Relaxed structures: HfGeO4

In HfGeO4, one Hf atom in 8 was replaced by Sc, Ti or Y. All runs used one cell of 48 atoms, in which the atoms and the lattice relaxed.

HfGeO4 (P4/nbm), relaxed in r2SCAN (our DFT code):
{"group": "P4/nbm", "origin": 2, "cell": {"a": 5.106, "c": 4.689}, "sites": [["Ge", "2d", 0.25, 0.75, 0.5], ["Hf", "2a", 0.25, 0.25, 0], ["O", "8m", 0.0663, 0.5663, 0.2462]]}

HfGeO4 (P4/nbm), relaxed in PBEsol (our DFT code):
{"group": "P4/nbm", "origin": 2, "cell": {"a": 5.094, "c": 4.692}, "sites": [["Ge", "2d", 0.25, 0.75, 0.5], ["Hf", "2a", 0.25, 0.25, 0], ["O", "8m", 0.0644, 0.5644, 0.2454]]}

HfGeO4 (P4/nbm), relaxed in vdW-DF3-opt2 (Quantum ESPRESSO):
{"group": "P4/nbm", "origin": 2, "cell": {"a": 5.116, "c": 4.709}, "sites": [["Ge", "2d", 0.25, 0.75, 0.5], ["Hf", "2a", 0.25, 0.25, 0], ["O", "8m", 0.0647, 0.5647, 0.2448]]}

Sc substituting for Hf in HfGeO4 (P4/nbm), 1 in 8, spin-polarized, relaxed in r2SCAN (our DFT code):
{"group": "I422", "cell": {"a": 10.225, "c": 9.378}, "sites": [["Ge", "16k", 0.0005, 0.2489, 0.2492], ["Hf", "2b", 0, 0, 0.5], ["Hf", "4c", 0, 0.5, 0], ["Hf", "8g", 0.2489, 0.2489, 0], ["O", "16k", 0.0907, 0.3415, 0.3772], ["O", "16k", 0.0909, 0.3418, 0.8771], ["O", "16k", 0.0912, 0.1584, 0.6225], ["O", "16k", 0.0955, 0.1591, 0.1254], ["Sc", "2a", 0, 0, 0]]}

Sc substituting for Hf in HfGeO4 (P4/nbm), 1 in 8, spin-polarized, relaxed in PBEsol (our DFT code):
{"group": "I422", "cell": {"a": 10.197, "c": 9.384}, "sites": [["Ge", "16k", 0.0005, 0.2486, 0.249], ["Hf", "2b", 0, 0, 0.5], ["Hf", "4c", 0, 0.5, 0], ["Hf", "8g", 0.249, 0.249, 0], ["O", "16k", 0.0917, 0.3423, 0.3775], ["O", "16k", 0.0918, 0.3427, 0.8775], ["O", "16k", 0.0921, 0.1576, 0.622], ["O", "16k", 0.0964, 0.1577, 0.1249], ["Sc", "2a", 0, 0, 0]]}

Sc substituting for Hf in HfGeO4 (P4/nbm), 1 in 8, spin-polarized, relaxed in HSE06 (our DFT code):
{"group": "I422", "cell": {"a": 10.223, "c": 9.354}, "sites": [["Ge", "16k", 0.0006, 0.2491, 0.2492], ["Hf", "2b", 0, 0, 0.5], ["Hf", "4c", 0, 0.5, 0], ["Hf", "8g", 0.2489, 0.2489, 0], ["O", "16k", 0.0908, 0.3413, 0.3772], ["O", "16k", 0.0909, 0.3417, 0.8769], ["O", "16k", 0.0913, 0.1582, 0.6229], ["O", "16k", 0.0954, 0.1588, 0.1256], ["Sc", "2a", 0, 0, 0]]}

Ti substituting for Hf in HfGeO4 (P4/nbm), 1 in 8, relaxed in r2SCAN (our DFT code):
{"group": "I422", "cell": {"a": 10.166, "c": 9.358}, "sites": [["Ge", "16k", 0.0007, 0.2477, 0.2486], ["Hf", "2b", 0, 0, 0.5], ["Hf", "4c", 0, 0.5, 0], ["Hf", "8g", 0.2488, 0.2488, 0], ["O", "16k", 0.0897, 0.1538, 0.12], ["O", "16k", 0.0916, 0.3417, 0.877], ["O", "16k", 0.0928, 0.1576, 0.624], ["O", "16k", 0.0928, 0.3412, 0.376], ["Ti", "2a", 0, 0, 0]]}

Ti substituting for Hf in HfGeO4 (P4/nbm), 1 in 8, relaxed in PBEsol (our DFT code):
{"group": "I422", "cell": {"a": 10.14, "c": 9.365}, "sites": [["Ge", "16k", 0.0008, 0.2476, 0.2485], ["Hf", "2b", 0, 0, 0.5], ["Hf", "4c", 0, 0.5, 0], ["Hf", "8g", 0.2488, 0.2488, 0], ["O", "16k", 0.0905, 0.1527, 0.1193], ["O", "16k", 0.0925, 0.3426, 0.8774], ["O", "16k", 0.0938, 0.1566, 0.6237], ["O", "16k", 0.0938, 0.3421, 0.3764], ["Ti", "2a", 0, 0, 0]]}

Ti substituting for Hf in HfGeO4 (P4/nbm), 1 in 8, relaxed in vdW-DF3-opt2 (Quantum ESPRESSO):
{"group": "I422", "cell": {"a": 10.188, "c": 9.4}, "sites": [["Ge", "16k", 0.0006, 0.2478, 0.2486], ["Hf", "2b", 0, 0, 0.5], ["Hf", "4c", 0, 0.5, 0], ["Hf", "8g", 0.2489, 0.2489, 0], ["O", "16k", 0.0906, 0.1531, 0.1193], ["O", "16k", 0.0924, 0.3425, 0.8776], ["O", "16k", 0.0936, 0.1569, 0.6232], ["O", "16k", 0.0936, 0.342, 0.3767], ["Ti", "2a", 0, 0, 0]]}

Ti substituting for Hf in HfGeO4 (P4/nbm), 1 in 8, relaxed in HSE06 (our DFT code):
{"group": "I422", "cell": {"a": 10.15, "c": 9.35}, "sites": [["Ge", "16k", 0.0007, 0.2475, 0.2485], ["Hf", "2b", 0, 0, 0.5], ["Hf", "4c", 0, 0.5, 0], ["Hf", "8g", 0.2487, 0.2487, 0], ["O", "16k", 0.0891, 0.1534, 0.1197], ["O", "16k", 0.0915, 0.3416, 0.8768], ["O", "16k", 0.0929, 0.1576, 0.6242], ["O", "16k", 0.0929, 0.341, 0.3757], ["Ti", "2a", 0, 0, 0]]}

Y substituting for Hf in HfGeO4 (P4/nbm), 1 in 8, spin-polarized, relaxed in r2SCAN (our DFT code):
{"group": "I422", "cell": {"a": 10.285, "c": 9.4}, "sites": [["Ge", "16k", 0.0003, 0.2513, 0.7494], ["Hf", "2b", 0, 0, 0.5], ["Hf", "4c", 0, 0.5, 0], ["Hf", "8g", 0.2497, 0.2497, 0.5], ["O", "16k", 0.0891, 0.3424, 0.3784], ["O", "16k", 0.0899, 0.1589, 0.6216], ["O", "16k", 0.091, 0.3418, 0.8772], ["O", "16k", 0.0995, 0.1647, 0.1297], ["Y", "2a", 0, 0, 0]]}

Y substituting for Hf in HfGeO4 (P4/nbm), 1 in 8, spin-polarized, relaxed in PBEsol (our DFT code):
{"group": "I422", "cell": {"a": 10.255, "c": 9.405}, "sites": [["Ge", "16k", 0.0004, 0.251, 0.7495], ["Hf", "2b", 0, 0, 0.5], ["Hf", "4c", 0, 0.5, 0], ["Hf", "8g", 0.2497, 0.2497, 0.5], ["O", "16k", 0.0902, 0.3431, 0.3787], ["O", "16k", 0.0909, 0.1581, 0.621], ["O", "16k", 0.0918, 0.3427, 0.8776], ["O", "16k", 0.1005, 0.1632, 0.1294], ["Y", "2a", 0, 0, 0]]}

Y substituting for Hf in HfGeO4 (P4/nbm), 1 in 8, spin-polarized, relaxed in HSE06 (our DFT code):
{"group": "I422", "cell": {"a": 10.283, "c": 9.371}, "sites": [["Ge", "16k", 0, 0.2515, 0.2506], ["Hf", "2b", 0, 0, 0.5], ["Hf", "4c", 0, 0.5, 0], ["Hf", "8g", 0.2498, 0.2498, 0.5], ["O", "16k", 0.0894, 0.3422, 0.3785], ["O", "16k", 0.0901, 0.1586, 0.6221], ["O", "16k", 0.091, 0.3416, 0.8769], ["O", "16k", 0.0994, 0.1642, 0.1299], ["Y", "2a", 0, 0, 0]]}
